Relaxed structures: KLiZnO2

In KLiZnO2, one Zn atom in 6 was replaced by Al, Fe or Cd. All runs used one cell of 30 atoms, in which the atoms and the lattice relaxed.

KLiZnO2 (C2/m), relaxed in r2SCAN+rVV10:
{"group": "C2/m", "cell": {"a": 10.709, "b": 3.317, "c": 8.152, "beta": 120.21}, "sites": [["K", "4i", 0.1626, 0, 0.1302], ["Li", "4i", 0.1586, 0.5, 0.444], ["O", "4i", 0.038, 0.5, 0.8074], ["O", "4i", 0.162, 0, 0.5618], ["Zn", "4i", 0.0448, 0, 0.6838]]}

Al substituting for Zn in KLiZnO2 (C2/m), 1 in 6, relaxed in r2SCAN:
30
Lattice="-5.3961 -5.0238 -0.04 -5.3961 5.0238 -0.04 4.0575 0 -7.1947" pbc="T T T"
K -0.078 -1.675 -6.274
K -5.547 0.009 -6.29
K -0.151 1.666 -6.25
O -2.459 -3.368 -5.801
O -2.459 0.019 -5.801
O -2.455 3.349 -5.77
Zn -3.083 -1.675 -5.095
Zn 2.29 -0.009 -4.893
Zn -3.106 1.684 -4.933
O -4.877 1.689 -4.059
Li -1.461 -3.339 -3.996
Li -1.461 -0.01 -3.996
O 0.519 -0.014 -4.019
Li -1.456 3.349 -3.974
O -4.75 -1.675 -3.943
Li -5.341 0.044 -3.27
O -7.262 0.005 -3.213
Li 0.055 1.63 -3.23
O -1.866 1.67 -3.173
Li -5.319 3.349 -3.228
O -2.002 -1.675 -3.115
Al -3.663 -1.675 -2.479
Zn -9.034 -0.002 -2.364
Zn -3.638 1.676 -2.324
O -4.113 -3.166 -1.606
O -4.113 -0.183 -1.606
O -4.275 3.349 -1.466
K -6.638 -1.675 -1.025
K -6.638 1.68 -0.965
K -1.242 -0.005 -0.925

Al substituting for Zn in KLiZnO2 (C2/m), 1 in 6, relaxed in PBEsol:
30
Lattice="-5.3952 -5.0195 -0.0407 -5.3952 5.0195 -0.0407 4.0557 0 -7.1627" pbc="T T T"
K -5.538 0.008 -6.266
K -0.083 -1.673 -6.242
K -0.143 1.666 -6.225
O -2.468 -3.365 -5.793
O -2.468 0.019 -5.793
O -2.454 3.346 -5.757
Zn -3.08 -1.673 -5.071
Zn 2.287 -0.011 -4.876
Zn -3.108 1.684 -4.917
O -4.882 1.687 -4.056
Li -1.469 -3.338 -3.982
Li -1.469 -0.009 -3.982
O 0.513 -0.014 -4.015
Li -1.464 3.346 -3.959
O -4.751 -1.673 -3.929
Li -5.335 0.045 -3.252
O -7.256 0.005 -3.19
Li 0.06 1.628 -3.211
Li -5.312 3.346 -3.215
O -1.987 -1.673 -3.095
O -1.861 1.668 -3.15
Al -3.655 -1.673 -2.46
Zn -9.033 -0.002 -2.356
Zn -3.637 1.675 -2.316
O -4.109 -3.171 -1.582
O -4.109 -0.175 -1.582
O -4.265 3.346 -1.447
K -6.654 -1.673 -1.024
K -6.646 1.678 -0.959
K -1.251 -0.005 -0.918

Al substituting for Zn in KLiZnO2 (C2/m), 1 in 6, relaxed in r2SCAN+rVV10:
30
Lattice="-5.3757 -5.0018 -0.0343 -5.3757 5.0018 -0.0343 4.0493 0 -7.1392" pbc="T T T"
K -0.079 -1.667 -6.223
K -5.515 0.011 -6.24
K -0.14 1.656 -6.206
O -2.441 -3.354 -5.767
O -2.441 0.019 -5.767
O -2.437 3.335 -5.737
Zn -3.071 -1.667 -5.057
Zn 2.285 -0.011 -4.862
Zn -3.091 1.678 -4.896
Li -1.451 -3.324 -3.968
Li -1.451 -0.01 -3.968
O 0.517 -0.015 -3.99
O -4.858 1.683 -4.025
O -4.733 -1.667 -3.908
Li -1.438 3.335 -3.95
O -7.229 0.004 -3.177
Li -5.319 0.045 -3.232
Li 0.056 1.622 -3.197
Li -5.302 3.335 -3.188
O -1.989 -1.667 -3.084
O -1.854 1.663 -3.142
Al -3.646 -1.667 -2.445
Zn -8.996 -0.003 -2.328
Zn -3.621 1.671 -2.293
O -4.099 -3.156 -1.57
O -4.099 -0.179 -1.57
O -4.262 3.335 -1.432
K -6.61 -1.667 -1.008
K -1.232 -0.002 -0.91
K -6.607 1.67 -0.945

Fe substituting for Zn in KLiZnO2 (C2/m), 1 in 6, spin-polarized, relaxed in r2SCAN:
30
Lattice="-5.3778 -5.0076 0.0015 -5.3778 5.0076 0.0015 4.0986 0 -7.1174" pbc="T T T"
K -5.426 -0.006 -6.188
K -0.048 1.675 -6.19
K -0.087 -1.669 -6.125
O -2.47 -3.342 -5.736
O -2.47 0.004 -5.736
O -2.473 3.338 -5.726
Zn 2.332 0.003 -4.875
Zn -3.046 1.666 -4.873
Zn -3.045 -1.669 -4.824
O -4.806 -1.669 -4.019
O 0.57 -0.001 -3.996
O -4.808 1.67 -3.995
Li -1.388 3.338 -3.954
Li -1.402 -3.34 -3.946
Li -1.402 0.002 -3.946
Li -5.263 -3.329 -3.192
Li -5.263 -0.01 -3.192
Li -5.283 3.338 -3.173
O -1.857 -1.669 -3.147
O -7.214 -0.003 -3.122
O -1.836 1.672 -3.123
Zn -8.977 -0.021 -2.283
Zn -3.599 1.69 -2.284
Fe -3.654 -1.669 -2.115
O -4.167 -3.36 -1.392
O -4.167 0.021 -1.392
O -4.181 3.338 -1.392
K -6.645 -1.669 -0.898
K -1.2 -0.012 -0.942
K -6.578 1.681 -0.941

Fe substituting for Zn in KLiZnO2 (C2/m), 1 in 6, spin-polarized, relaxed in PBEsol:
30
Lattice="-5.3732 -5.0058 -0.0028 -5.3732 5.0058 -0.0028 4.0894 0 -7.0827" pbc="T T T"
K -5.423 -0.005 -6.164
K -0.05 1.674 -6.161
K -0.076 -1.669 -6.11
O -2.471 -3.343 -5.723
O -2.471 0.006 -5.723
O -2.465 3.337 -5.708
Zn 2.325 0.001 -4.854
Zn -3.048 1.667 -4.857
Zn -3.044 -1.669 -4.814
O -4.796 -1.669 -3.988
O 0.56 -0.003 -3.986
O -4.813 1.671 -3.989
Li -1.415 -3.339 -3.932
Li -1.415 0.002 -3.932
Li -1.396 3.337 -3.931
Li -5.253 -3.333 -3.172
Li -5.253 -0.004 -3.172
Li -5.279 3.337 -3.16
O -1.868 -1.669 -3.118
O -7.204 -0.002 -3.102
O -1.831 1.671 -3.099
Zn -8.97 -0.025 -2.277
Zn -3.597 1.693 -2.274
Fe -3.664 -1.669 -2.13
O -4.15 -3.345 -1.393
O -4.15 0.008 -1.393
O -4.186 3.337 -1.378
K -6.64 -1.669 -0.901
K -1.22 -0.02 -0.94
K -6.593 1.688 -0.943

Fe substituting for Zn in KLiZnO2 (C2/m), 1 in 6, spin-polarized, relaxed in r2SCAN+rVV10:
30
Lattice="-5.3539 -4.9866 0.0072 -5.3539 4.9866 0.0072 4.0879 0 -7.072" pbc="T T T"
K -0.079 -1.662 -6.086
K -5.398 -0.006 -6.141
K -0.044 1.668 -6.148
O -2.451 -3.328 -5.707
O -2.451 0.004 -5.707
O -2.454 3.324 -5.697
Zn -3.029 -1.662 -4.796
Zn 2.324 0.003 -4.85
Zn -3.03 1.659 -4.843
O -4.783 -1.662 -3.987
O 0.568 -0.001 -3.971
O -4.786 1.663 -3.964
Li -1.39 -3.326 -3.924
Li -1.39 0.002 -3.924
Li -1.376 3.324 -3.931
Li -5.236 -3.315 -3.157
Li -5.236 -0.009 -3.157
O -1.844 -1.662 -3.119
O -7.176 -0.003 -3.09
O -1.822 1.665 -3.097
Li -5.258 3.324 -3.138
Zn -3.578 1.683 -2.256
Zn -8.932 -0.021 -2.249
Fe -3.632 -1.662 -2.091
O -4.151 -3.346 -1.364
O -4.151 0.022 -1.364
O -4.163 3.324 -1.364
K -6.612 -1.662 -0.886
K -1.191 -0.011 -0.933
K -6.545 1.673 -0.925

Cd substituting for Zn in KLiZnO2 (C2/m), 1 in 6, relaxed in r2SCAN:
30
Lattice="-5.4322 -5.0518 0.0138 -5.4322 5.0518 0.0138 4.1561 0 -7.1471" pbc="T T T"
K -5.45 -0.018 -6.187
K -0.018 1.702 -6.2
K -0.101 -1.684 -6.117
O -2.514 -3.362 -5.731
O -2.514 -0.006 -5.731
O -2.521 3.368 -5.738
Zn -3.085 -1.684 -4.861
Zn 2.358 0.005 -4.894
Zn -3.074 1.679 -4.88
O -4.89 -1.684 -4.053
Li -1.386 -3.375 -3.983
Li -1.386 0.008 -3.983
O 0.596 0.011 -4.025
O -4.837 1.673 -4.011
Li -1.418 3.368 -3.97
Li -5.329 -3.382 -3.187
O -1.745 -1.684 -3.219
Li -5.329 0.015 -3.187
Li -5.272 3.368 -3.186
O -7.293 0.008 -3.124
O -1.861 1.676 -3.137
Zn -9.059 -0.024 -2.262
Zn -3.627 1.708 -2.275
Cd -3.593 -1.684 -2.13
O -4.191 3.368 -1.401
O -4.318 -3.523 -1.302
O -4.318 0.156 -1.302
K -6.715 -1.684 -0.898
K -1.151 0.033 -0.916
K -6.583 1.651 -0.902

Cd substituting for Zn in KLiZnO2 (C2/m), 1 in 6, relaxed in PBEsol:
30
Lattice="-5.4307 -5.0426 0.0111 -5.4307 5.0426 0.0111 4.1515 0 -7.117" pbc="T T T"
K -5.437 -0.016 -6.166
K -0.006 1.697 -6.177
K -0.098 -1.681 -6.092
O -2.516 -3.355 -5.719
O -2.516 -0.006 -5.719
O -2.527 3.362 -5.725
Zn 2.353 0.005 -4.876
Zn -3.078 1.676 -4.865
Zn -3.089 -1.681 -4.844
O -4.896 -1.681 -4.051
Li -1.397 -3.37 -3.969
Li -1.397 0.008 -3.969
O 0.588 0.01 -4.018
O -4.843 1.671 -4.007
Li -1.429 3.362 -3.958
Li -5.323 -3.375 -3.176
O -1.745 -1.681 -3.193
Li -5.323 0.014 -3.176
Li -5.265 3.362 -3.171
O -7.289 0.008 -3.106
O -1.858 1.673 -3.117
Zn -9.055 -0.021 -2.256
Zn -3.624 1.702 -2.267
Cd -3.598 -1.681 -2.124
O -4.183 3.362 -1.389
O -4.322 -3.516 -1.292
O -4.322 0.154 -1.292
K -6.724 -1.681 -0.899
K -1.151 0.035 -0.912
K -6.581 1.645 -0.9

Cd substituting for Zn in KLiZnO2 (C2/m), 1 in 6, relaxed in r2SCAN+rVV10:
30
Lattice="-5.4083 -5.0299 0.0216 -5.4083 5.0299 0.0216 4.1483 0 -7.1007" pbc="T T T"
K -0.015 1.697 -6.154
K -0.095 -1.677 -6.078
K -5.423 -0.021 -6.132
O -2.492 -3.347 -5.7
O -2.492 -0.006 -5.7
O -2.503 3.353 -5.707
Zn 2.351 0.005 -4.869
Zn -3.068 -1.677 -4.829
Zn -3.057 1.671 -4.848
Li -1.371 -3.362 -3.96
O -4.865 -1.677 -4.016
Li -1.371 0.008 -3.96
O 0.596 0.012 -3.998
O -4.812 1.665 -3.977
Li -1.406 3.353 -3.943
O -1.728 -1.677 -3.192
Li -5.301 -3.367 -3.146
O -7.254 0.009 -3.087
Li -5.301 0.013 -3.146
O -1.845 1.668 -3.108
Li -5.241 3.353 -3.149
Zn -9.012 -0.022 -2.223
Zn -3.604 1.699 -2.245
Cd -3.566 -1.677 -2.102
O -4.172 3.353 -1.371
O -4.301 -3.506 -1.273
O -4.301 0.152 -1.273
K -6.677 -1.677 -0.882
K -1.146 0.031 -0.908
K -6.554 1.646 -0.886
